Al2AsSb (R-3m)

The starting structure is that of InSb (Fm-3m), with In replaced by Al and half of the Sb replaced by As in one ordered arrangement.

How was it computed?
Structure relaxed by PBEsol in the program VASP. Relaxed separately: the machine-learned potential PET-OMAD-S and SOGGA11 (VASP).

Computing times, on virtual CPUs of a shared AMD EPYC server
Method | k-points | One run
PBEsol (VASP) | 11×11×11 | 45 s on 1 CPU
SOGGA11 (VASP) | 11×11×11 | 50 s on 1 CPU
r2SCAN (VASP) | 11×11×11 | 1.8 min on 1 CPU
HSE06 (VASP) | 10×10×10 | 14 min on 16 CPUs
PET-OMAD-S | n/a | under 1 s on 1 CPU
One run is the wall time to compute the 4-atom cell from scratch, at fixed geometry with those k-points, plus any analysis of its bands, orbitals and charges, which differs between methods. HSE06 (VASP) takes its exact exchange from every second k-point along each axis.

The thermal expansion is from quasi-harmonic theory to first order, for the perfect crystal. Against 85 measured crystals, PBEsol's mean coefficient was typically 8% off in insulators and 12% in metals, mostly too low, and one time in ten a quarter off or more. The phonons were computed in supercells, with k-meshes of their own and a smearing of 0.3 eV. Against 17 measured crystals, PBEsol was typically 15% off along one axis, and one time in ten a third off or more. The c axis is each cell's own axis of highest symmetry. SOGGA11 is a GGA of the Minnesota family, which keeps the gradient expansion to second order and was otherwise fitted to molecules.

What does the calculation predict?
Property | PBEsol | PET-OMAD-S | SOGGA11
Formation energy (eV/atom) | −0.105 | −0.098 | −0.305
Volume per atom (Å³) | 20.54 | 20.40 | 21.15
Mean linear thermal expansion coefficient at 300 K (10⁻⁶/K) | 15.1 | n/a | n/a
Thermal expansion coefficient across the c axis at 300 K (10⁻⁶/K) | 15.4 | n/a | n/a

It has no band gap in PBEsol. It has none in HSE06 either.

What is known of its stability?
At 0 K, PBEsol finds no imaginary vibration at the zone centre, though PET-OMAD-S finds it unstable, with imaginary vibration in a supercell of 32 atoms (down to 33i cm⁻¹).

Where are the atoms?
The crystal is trigonal (R-3m). Its primitive cell in extended XYZ format, in Å:
4
Lattice="1.8889 3.2716 0 -1.8889 3.2716 0 0 -2.1811 6.6482" pbc="T T T"
Al 0 0 5.19
Al 0 4.362 1.458
As 0 0 0
Sb 0 2.181 3.324